Relaxed structures: RbGaBr6

The amount of Cl in RbGaBr6 was varied, by putting it in place of one Br atom (site 1 of 6) in cells of 48, 24 and 16 atoms. In each cell the atoms and the lattice relaxed.

Cl substituting for Br (site 1 of 6) in RbGaBr6 (P1), 2.78% Cl, relaxed in r2SCAN:
48
Lattice="-7.6778 4.7344 -9.2266 11.0272 -3.5856 -5.217 0.698 -13.5923 0.1966" pbc="T T T"
Br 4.033 -1.903 -13.382
Br 3.586 -6.137 -12.76
Br -0.396 -10.481 -11.99
Br -0.247 -5.905 -11.684
Ga 0.193 1.187 -11.64
Br 2.259 -2.804 -11.445
Br 3.092 -11.822 -10.938
Ga 3.546 -4.73 -10.9
Br 5.63 -8.708 -10.688
Br 5.745 -4.142 -10.402
Br -3.39 -7.469 -10.292
Ga 6.93 -10.628 -10.172
Br -0.752 0.196 -9.755
Br -5.422 2.441 -9.843
Br -2.054 -3.472 -9.095
Br 2.605 -5.726 -9.016
Rb -4.236 -0.716 -8.671
Br 1.259 -9.389 -8.38
Br 6.02 -11.646 -8.286
Rb -0.901 -6.62 -7.843
Br 3.932 -1.716 -7.825
Br 8.618 -3.968 -7.745
Br -3.627 -4.221 -7.417
Rb 2.488 -12.527 -7.19
Br 7.32 -7.628 -7.1
Br -4.073 -8.445 -6.816
Br -0.306 -10.152 -6.698
Rb 5.141 -4.871 -6.652
Br -1.46 -0.779 -6.283
Br 2.334 -2.488 -6.179
Rb 8.51 -10.776 -5.914
Br 1.867 -6.749 -5.546
Br 5.735 -8.393 -5.437
Br 5.254 -12.631 -4.814
Br 9.068 -14.313 -4.689
Br -2.071 -11.044 -4.747
Cl -2.034 -6.468 -4.521
Ga -1.48 0.619 -4.418
Br 7.901 -4.956 -4.271
Br 0.531 -3.406 -4.272
Br 1.42 -12.391 -3.728
Ga 1.824 -5.32 -3.707
Br 3.952 -9.29 -3.507
Br 4.023 -4.726 -3.202
Ga 5.232 -11.22 -2.957
Br 0.882 -6.297 -1.812
Br -0.372 -9.968 -1.135
Rb 0.819 -13.113 0.04

Cl substituting for Br (site 1 of 6) in RbGaBr6 (P1), 2.78% Cl, relaxed in PBEsol:
48
Lattice="-7.6433 4.6765 -9.0695 11.0637 -3.5322 -5.1949 0.7309 -13.3244 0.2154" pbc="T T T"
Br 4.065 -1.864 -13.206
Br 3.699 -6.042 -12.623
Br -0.304 -10.246 -11.838
Br -0.157 -5.712 -11.492
Ga 0.279 1.172 -11.482
Br 2.328 -2.733 -11.333
Br 3.193 -11.517 -10.756
Ga 3.644 -4.64 -10.761
Br 5.705 -8.527 -10.593
Br 5.826 -3.999 -10.257
Br -3.29 -7.329 -10.107
Ga 7.026 -10.432 -10.047
Br -5.42 2.443 -9.687
Br -0.676 0.178 -9.604
Br -2.051 -3.371 -8.966
Br 2.693 -5.638 -8.885
Rb -4.195 -0.641 -8.504
Br 1.281 -9.174 -8.255
Br 6.108 -11.441 -8.163
Rb -0.859 -6.445 -7.688
Br 8.691 -3.93 -7.662
Br 3.925 -1.665 -7.744
Br -3.628 -4.132 -7.284
Rb 2.541 -12.242 -7.058
Br 7.322 -7.458 -7.029
Br -3.998 -8.301 -6.713
Br -0.288 -9.951 -6.573
Rb 5.173 -4.736 -6.555
Br -1.395 -0.795 -6.214
Br 2.329 -2.448 -6.089
Rb 8.564 -10.527 -5.839
Br 1.957 -6.642 -5.498
Br 5.736 -8.245 -5.364
Br 5.337 -12.433 -4.78
Br -2.019 -10.813 -4.689
Br 9.083 -14.056 -4.636
Cl -1.988 -6.284 -4.417
Br 7.969 -4.91 -4.272
Ga -1.433 0.602 -4.349
Br 0.572 -3.328 -4.237
Ga 1.895 -5.222 -3.65
Br 1.483 -12.087 -3.634
Br 3.993 -9.114 -3.498
Br 4.074 -4.573 -3.141
Ga 5.304 -11.024 -2.923
Br 0.946 -6.208 -1.766
Br -0.394 -9.749 -1.109
Rb 0.84 -12.821 0.078

Cl substituting for Br (site 1 of 6) in RbGaBr6 (P1), 5.56% Cl, relaxed in r2SCAN:
24
Lattice="-7.6399 -2.3291 5.9464 1.6729 -6.5046 7.9487 0.9639 7.1062 7.7469" pbc="T T T"
Br -0.936 0.673 3.294
Br -4.06 -0.943 4.69
Br 0.512 -2.893 6.531
Rb -1.585 -0.091 7.159
Br -1.028 -3.645 8.239
Br -4.756 -1.893 8.169
Br 1.182 -0.281 9.42
Br -6.051 1.43 9.556
Ga -4.776 -0.514 10.047
Br -2.767 -4.526 10.219
Cl -2.708 0.034 10.494
Br -0.177 3.073 10.628
Ga -1.457 -6.439 10.755
Ga 1.128 1.179 11.234
Br -5.697 -1.543 11.92
Br 0.194 0.221 13.144
Br -4.353 2.519 13.124
Rb -5.863 -8.343 13.711
Br -1.05 -3.455 13.855
Rb -3.186 -0.66 14.244
Br -5.979 1.705 14.72
Br -2.617 -4.188 15.548
Br -0.457 -0.739 16.641
Br -4.32 -0.533 17.685

Cl substituting for Br (site 1 of 6) in RbGaBr6 (P1), 5.56% Cl, relaxed in PBEsol:
24
Lattice="-7.6723 -2.2726 5.9082 1.6522 -6.3914 7.8443 0.908 6.9467 7.6252" pbc="T T T"
Br -0.942 0.709 3.28
Br -4.059 -0.962 4.662
Br 0.449 -2.827 6.45
Rb -1.642 -0.073 7.096
Br -4.777 -1.908 8.057
Br -1.1 -3.596 8.156
Br 1.174 -0.323 9.253
Br -6.113 1.396 9.407
Ga -4.811 -0.527 9.932
Br -2.804 -4.45 10.069
Cl -2.756 0.067 10.378
Br -0.221 3 10.464
Ga -1.466 -6.343 10.631
Ga 1.11 1.119 11.08
Br -5.735 -1.545 11.806
Br 0.17 0.15 12.979
Br -4.499 2.484 12.951
Rb -5.93 -8.144 13.598
Br -1.167 -3.391 13.662
Rb -3.258 -0.613 14.083
Br -6.112 1.649 14.564
Br -2.738 -4.14 15.355
Br -0.504 -0.797 16.393
Br -4.388 -0.487 17.495

Cl substituting for Br (site 1 of 6) in RbGaBr6 (P1), 8.33% Cl, relaxed in r2SCAN:
16
Lattice="2.6165 7.6974 0.5231 4.315 1.1552 8.5166 4.9247 -5.3387 -6.4443" pbc="T T T"
Br 6.483 -1.585 -2.863
Br 6.603 2.968 -2.654
Br 3.461 1.419 -1.256
Br 9.475 3.16 0.049
Br 4.918 5.375 -0.041
Br 8.236 -0.56 0.726
Rb 6.007 2.187 1.177
Br 3.338 4.646 1.638
Br 2.876 0.422 2.226
Br 6.632 -1.323 2.368
Br 8.751 2.116 3.522
Ga 2.848 1.825 4.089
Cl 4.914 2.383 4.519
Br 7.436 5.471 4.8
Ga 8.716 3.547 5.362
Rb 4.436 1.598 8.333

Cl substituting for Br (site 1 of 6) in RbGaBr6 (P1), 8.33% Cl, relaxed in PBEsol:
16
Lattice="2.5937 7.5234 0.4982 4.2496 1.1226 8.3444 5.0446 -5.2551 -6.4034" pbc="T T T"
Br 6.573 -1.609 -2.937
Br 6.685 2.953 -2.652
Br 3.578 1.301 -1.251
Br 4.817 5.281 -0.115
Br 9.567 2.988 -0.021
Br 8.156 -0.522 0.602
Rb 6.009 2.206 1.17
Br 3.25 4.516 1.574
Br 2.905 0.348 2.143
Br 6.573 -1.339 2.254
Br 8.815 1.979 3.358
Ga 2.85 1.741 4.01
Cl 4.897 2.357 4.456
Br 7.42 5.289 4.607
Ga 8.76 3.406 5.199
Rb 4.39 1.664 8.181
